Relaxed structures: Mg8Rh2Au

One point defect at a time was put into Mg8Rh2Au: Mg vacancy (next to 1 Au, 6 Mg and 3 Rh); N interstitial; H interstitial. The perfect cell has 33 atoms. Its lattice was held, and the atoms relaxed.

Mg8Rh2Au (P-1), relaxed in r2SCAN:
{"group": "P-1", "cell": {"a": 4.436, "b": 6.697, "c": 7.57, "alpha": 68.43, "beta": 72.96, "gamma": 90.0}, "sites": [["Au", "1a", 0, 0, 0], ["Mg", "2i", 0.1194, 0.4504, 0.7611], ["Mg", "2i", 0.1748, 0.9194, 0.6505], ["Mg", "2i", 0.3347, 0.7717, 0.3307], ["Mg", "2i", 0.4662, 0.2628, 0.0682], ["Rh", "2i", 0.2956, 0.3439, 0.4086]]}

Mg8Rh2Au (P-1), relaxed in PBEsol:
{"group": "P-1", "cell": {"a": 4.413, "b": 6.687, "c": 7.562, "alpha": 68.51, "beta": 73.03, "gamma": 90.0}, "sites": [["Au", "1a", 0, 0, 0], ["Mg", "2i", 0.1197, 0.4499, 0.7606], ["Mg", "2i", 0.1747, 0.9185, 0.6507], ["Mg", "2i", 0.3342, 0.7707, 0.3317], ["Mg", "2i", 0.4666, 0.2628, 0.0674], ["Rh", "2i", 0.2957, 0.3424, 0.4085]]}

A neutral Mg vacancy (next to 1 Au, 6 Mg and 3 Rh) in Mg8Rh2Au (P-1), 33-atom cell, relaxed in r2SCAN:
32
Lattice="-2.5996 -4.4363 6.1724 4.6379 2.2181 6.2012 -7.2375 6.6544 -0.0288" pbc="T T T"
Mg -1.004 2.041 1.57
Rh -3.585 2.015 2.115
Mg -6.229 6.329 2.462
Mg -3.515 4.358 3.289
Mg -3.111 -0.118 3.406
Rh 1.234 2.08 3.943
Rh -6.102 4.36 4.213
Mg -1.458 2.267 4.433
Mg -1.497 -2.323 4.499
Mg -4.388 6.614 4.746
Mg -4.384 2.078 4.844
Mg 0.11 -0.037 5.472
Mg -7.138 2.102 5.583
Mg 0.093 4.425 5.806
Au -2.655 4.327 6.033
Au -2.567 -0.042 6.174
Mg 1.912 2.125 6.63
Mg -5.383 -0.068 6.729
Mg -5.276 4.413 6.693
Mg -0.717 -2.213 7.486
Mg -0.73 2.067 7.581
Mg -3.603 6.61 7.726
Mg -3.604 2.25 7.862
Rh 0.904 -0.061 8.231
Rh -6.208 2.264 8.206
Mg -1.594 4.613 8.694
Mg -2.068 -0.079 8.988
Mg -5.784 4.402 9.551
Rh -1.421 2.198 10.216
Mg -4.085 2.081 10.757
Mg 0.14 -0.045 10.907
Au -5.235 4.386 12.232

A neutral Mg vacancy (next to 1 Au, 6 Mg and 3 Rh) in Mg8Rh2Au (P-1), 33-atom cell, relaxed in PBEsol:
32
Lattice="-2.5919 -4.4134 6.1639 4.6408 2.2067 6.1997 -7.2327 6.6201 -0.0358" pbc="T T T"
Mg -1.004 2.033 1.566
Rh -3.591 2.001 2.1
Mg -6.233 6.29 2.453
Mg -3.496 4.336 3.278
Mg -3.08 -0.12 3.396
Rh 1.243 2.071 3.949
Rh -6.078 4.335 4.22
Mg -1.447 2.25 4.421
Mg -1.481 -2.31 4.491
Mg -4.388 6.58 4.724
Mg -4.376 2.066 4.822
Mg 0.116 -0.037 5.482
Mg -7.125 2.089 5.574
Mg 0.099 4.403 5.795
Au -2.65 4.296 6.021
Au -2.569 -0.043 6.166
Mg 1.914 2.118 6.627
Mg -5.389 -0.068 6.719
Mg -5.266 4.385 6.69
Mg -0.708 -2.202 7.491
Mg -0.718 2.06 7.589
Mg -3.6 6.572 7.704
Mg -3.598 2.24 7.86
Rh 0.91 -0.058 8.215
Rh -6.209 2.253 8.187
Mg -1.595 4.599 8.681
Mg -2.069 -0.078 8.977
Mg -5.752 4.38 9.534
Rh -1.405 2.189 10.21
Mg -4.07 2.074 10.754
Mg 0.149 -0.044 10.879
Au -5.223 4.367 12.212

A neutral N interstitial in Mg8Rh2Au (P-1), 33-atom cell, relaxed in r2SCAN:
34
Lattice="-2.5996 -4.4363 6.1724 4.6379 2.2181 6.2012 -7.2375 6.6544 -0.0288" pbc="T T T"
Mg -5.431 4.406 1.43
Mg -1.188 2.222 1.579
Rh -3.875 2.197 2.138
Mg 0.489 -0.014 2.76
Mg -3.177 -0.03 3.426
Mg -3.206 4.456 3.389
Rh 1.233 2.227 4.067
Rh -5.986 4.465 4.062
Mg -1.429 2.231 4.51
Mg -1.402 -2.163 4.688
Mg -4.414 2.199 4.75
Mg -4.369 6.791 4.716
Mg 0.162 0.057 5.671
Mg -7.105 2.214 5.701
Mg 0.207 4.391 5.713
Au -2.487 4.379 6.01
Au -2.585 0.1 6.192
Mg -5.359 4.475 6.601
Mg -5.323 0.018 6.678
Mg 1.912 2.17 6.755
Mg -0.824 2.219 7.599
Mg -0.79 -2.19 7.661
Mg -3.882 2.35 7.875
Mg -3.844 6.523 7.903
N -3.864 4.435 8.016
Rh 0.654 0.048 8.313
Rh -6.597 2.189 8.284
Mg -2.12 0.026 8.97
Mg -2.1 4.421 9.045
Mg -5.495 4.44 9.396
Rh -1.322 2.178 10.267
Mg -3.972 2.152 10.822
Mg 0.265 -0.129 10.929
Au -5.214 4.399 12.273

A neutral N interstitial in Mg8Rh2Au (P-1), 33-atom cell, relaxed in PBEsol:
34
Lattice="-2.5919 -4.4134 6.1639 4.6408 2.2067 6.1997 -7.2327 6.6201 -0.0358" pbc="T T T"
Mg -5.431 4.378 1.423
Mg -1.181 2.209 1.576
Rh -3.865 2.187 2.123
Mg 0.505 -0.011 2.756
Mg -3.174 -0.027 3.42
Mg -3.202 4.432 3.388
Rh 1.238 2.213 4.069
Rh -5.977 4.446 4.057
Mg -1.425 2.223 4.502
Mg -1.398 -2.158 4.674
Mg -4.407 2.191 4.742
Mg -4.363 6.748 4.71
Mg 0.164 0.057 5.66
Mg -7.094 2.199 5.684
Mg 0.209 4.37 5.698
Au -2.49 4.36 6.023
Au -2.583 0.099 6.184
Mg -5.355 4.452 6.594
Mg -5.32 0.013 6.674
Mg 1.907 2.163 6.749
Mg -0.82 2.213 7.594
Mg -0.779 -2.18 7.653
Mg -3.868 2.322 7.858
Mg -3.829 6.506 7.887
N -3.844 4.413 8.002
Rh 0.668 0.048 8.297
Rh -6.577 2.177 8.265
Mg -2.103 0.023 8.958
Mg -2.08 4.399 9.038
Mg -5.49 4.416 9.387
Rh -1.305 2.165 10.266
Mg -3.961 2.144 10.797
Mg 0.274 -0.124 10.915
Au -5.205 4.375 12.264

A neutral H interstitial in Mg8Rh2Au (P-1), 33-atom cell, relaxed in r2SCAN:
{"group": "P-1", "cell": {"a": 8.033, "b": 8.055, "c": 9.832, "alpha": 76.13, "beta": 82.08, "gamma": 75.34}, "sites": [["Au", "1g", 0, 0.5, 0.5], ["Au", "2i", 0.3331, 0.165, 0.8334], ["H", "1b", 0, 0, 0.5], ["Mg", "2i", 0.0432, 0.7192, 0.2086], ["Mg", "2i", 0.1065, 0.3161, 0.0349], ["Mg", "2i", 0.1505, 0.8962, 0.8659], ["Mg", "2i", 0.1535, 0.5749, 0.755], ["Mg", "2i", 0.1844, 0.0971, 0.5824], ["Mg", "2i", 0.1884, 0.762, 0.4651], ["Mg", "2i", 0.2294, 0.3524, 0.2988], ["Mg", "2i", 0.2899, 0.9471, 0.1225], ["Mg", "2i", 0.3788, 0.3852, 0.5457], ["Mg", "2i", 0.4372, 0.9829, 0.3689], ["Mg", "2i", 0.4866, 0.5645, 0.1965], ["Mg", "2i", 0.4881, 0.2395, 0.0892], ["Rh", "2i", 0.0636, 0.0882, 0.3238], ["Rh", "2i", 0.2693, 0.5758, 0.0136], ["Rh", "2i", 0.3989, 0.7561, 0.6535]]}

A neutral H interstitial in Mg8Rh2Au (P-1), 33-atom cell, relaxed in PBEsol:
{"group": "P-1", "cell": {"a": 8.012, "b": 8.052, "c": 9.805, "alpha": 75.94, "beta": 82.18, "gamma": 75.23}, "sites": [["Au", "1g", 0, 0.5, 0.5], ["Au", "2i", 0.3331, 0.165, 0.8332], ["H", "1b", 0, 0, 0.5], ["Mg", "2i", 0.0429, 0.7195, 0.209], ["Mg", "2i", 0.106, 0.3158, 0.035], ["Mg", "2i", 0.151, 0.896, 0.8655], ["Mg", "2i", 0.1536, 0.5758, 0.7551], ["Mg", "2i", 0.1846, 0.0968, 0.5825], ["Mg", "2i", 0.1878, 0.7619, 0.4655], ["Mg", "2i", 0.2299, 0.3528, 0.2986], ["Mg", "2i", 0.2905, 0.9467, 0.122], ["Mg", "2i", 0.3784, 0.3855, 0.5461], ["Mg", "2i", 0.4362, 0.9825, 0.3692], ["Mg", "2i", 0.4873, 0.5643, 0.196], ["Mg", "2i", 0.4882, 0.2402, 0.0895], ["Rh", "2i", 0.0648, 0.0887, 0.3232], ["Rh", "2i", 0.2682, 0.5754, 0.0141], ["Rh", "2i", 0.4, 0.7567, 0.6529]]}
